Relaxed structures: FePd

Shear strain was applied to FePd between [1-100] and [0001]. The strain is the decrease of the right angle between them, in hundredths of a radian. Only the atoms relaxed in the strained cells.

FePd (P63/mmc), +1.8% shear strain between [1-100] and [0001], spin-polarized, relaxed in PBEsol (VASP):
{"group": "C2/m", "cell": {"a": 4.624, "b": 2.669, "c": 8.576, "beta": 91.03}, "sites": [["Fe", "4i", 0.1664, 0.5, 0.25], ["Pd", "2a", 0, 0, 0], ["Pd", "2c", 0, 0, 0.5]]}

FePd (P63/mmc), +3.6% shear strain between [1-100] and [0001], spin-polarized, relaxed in PBEsol (VASP):
{"group": "C2/m", "cell": {"a": 4.624, "b": 2.669, "c": 8.577, "beta": 92.06}, "sites": [["Fe", "4i", 0.1654, 0.5, 0.25], ["Pd", "2a", 0, 0, 0], ["Pd", "2c", 0, 0, 0.5]]}

FePd (P63/mmc), +5.4% shear strain between [1-100] and [0001], spin-polarized, relaxed in PBEsol (VASP):
{"group": "C2/m", "cell": {"a": 4.625, "b": 2.669, "c": 8.578, "beta": 93.09}, "sites": [["Fe", "4i", 0.1636, 0.5, 0.2501], ["Pd", "2a", 0, 0, 0], ["Pd", "2c", 0, 0, 0.5]]}
